Relaxed structures: ScS

In ScS, one Sc atom in 16 was replaced by Ga, Ge or As. All runs used one cell of 32 atoms, in which the atoms and the lattice relaxed.

Ga substituting for Sc in ScS (Fm-3m), 1 in 16, relaxed in r2SCAN:
{"group": "Im-3m", "cell": {"a": 10.46}, "sites": [["Ga", "2a", 0, 0, 0], ["S", "8c", 0.25, 0.25, 0.25], ["S", "12d", 0, 0.25, 0.5], ["S", "12e", 0, 0, 0.2517], ["Sc", "6b", 0, 0, 0.5], ["Sc", "24h", 0, 0.2545, 0.2545]]}

Ga substituting for Sc in ScS (Fm-3m), 1 in 16, relaxed in PBEsol:
{"group": "Im-3m", "cell": {"a": 10.329}, "sites": [["Ga", "2a", 0, 0, 0], ["S", "8c", 0.25, 0.25, 0.25], ["S", "12d", 0, 0.25, 0.5], ["S", "12e", 0, 0, 0.2496], ["Sc", "6b", 0, 0, 0.5], ["Sc", "24h", 0, 0.2545, 0.2545]]}

Ga substituting for Sc in ScS (Fm-3m), 1 in 16, relaxed in HSE06:
{"group": "Im-3m", "cell": {"a": 10.42}, "sites": [["Ga", "2a", 0, 0, 0], ["S", "8c", 0.25, 0.25, 0.25], ["S", "12d", 0, 0.25, 0.5], ["S", "12e", 0, 0, 0.2524], ["Sc", "6b", 0, 0, 0.5], ["Sc", "24h", 0, 0.2553, 0.2553]]}

Ge substituting for Sc in ScS (Fm-3m), 1 in 16, relaxed in r2SCAN:
{"group": "Im-3m", "cell": {"a": 10.449}, "sites": [["Ge", "2a", 0, 0, 0], ["S", "8c", 0.25, 0.25, 0.25], ["S", "12d", 0, 0.25, 0.5], ["S", "12e", 0, 0, 0.2483], ["Sc", "6b", 0, 0, 0.5], ["Sc", "24h", 0, 0.2558, 0.2558]]}

Ge substituting for Sc in ScS (Fm-3m), 1 in 16, relaxed in PBEsol:
{"group": "Im-3m", "cell": {"a": 10.322}, "sites": [["Ge", "2a", 0, 0, 0], ["S", "8c", 0.25, 0.25, 0.25], ["S", "12d", 0, 0.25, 0.5], ["S", "12e", 0, 0, 0.2476], ["Sc", "6b", 0, 0, 0.5], ["Sc", "24h", 0, 0.2554, 0.2554]]}

Ge substituting for Sc in ScS (Fm-3m), 1 in 16, relaxed in HSE06:
{"group": "Im-3m", "cell": {"a": 10.405}, "sites": [["Ge", "2a", 0, 0, 0], ["S", "8c", 0.25, 0.25, 0.25], ["S", "12d", 0, 0.25, 0.5], ["S", "12e", 0, 0, 0.2483], ["Sc", "6b", 0, 0, 0.5], ["Sc", "24h", 0, 0.2568, 0.2568]]}

As substituting for Sc in ScS (Fm-3m), 1 in 16, relaxed in r2SCAN:
{"group": "Im-3m", "cell": {"a": 10.462}, "sites": [["As", "2a", 0, 0, 0], ["S", "8c", 0.25, 0.25, 0.25], ["S", "12d", 0, 0.25, 0.5], ["S", "12e", 0, 0, 0.2509], ["Sc", "6b", 0, 0, 0.5], ["Sc", "24h", 0, 0.2551, 0.2551]]}

As substituting for Sc in ScS (Fm-3m), 1 in 16, relaxed in PBEsol:
{"group": "Im-3m", "cell": {"a": 10.32}, "sites": [["As", "2a", 0, 0, 0], ["S", "8c", 0.25, 0.25, 0.25], ["S", "12d", 0, 0.25, 0.5], ["S", "12e", 0, 0, 0.2455], ["Sc", "6b", 0, 0, 0.5], ["Sc", "24h", 0, 0.2558, 0.2558]]}

As substituting for Sc in ScS (Fm-3m), 1 in 16, relaxed in HSE06:
{"group": "Im-3m", "cell": {"a": 10.397}, "sites": [["As", "2a", 0, 0, 0], ["S", "8c", 0.25, 0.25, 0.25], ["S", "12d", 0, 0.25, 0.5], ["S", "12e", 0, 0, 0.2443], ["Sc", "6b", 0, 0, 0.5], ["Sc", "24h", 0, 0.2576, 0.2576]]}
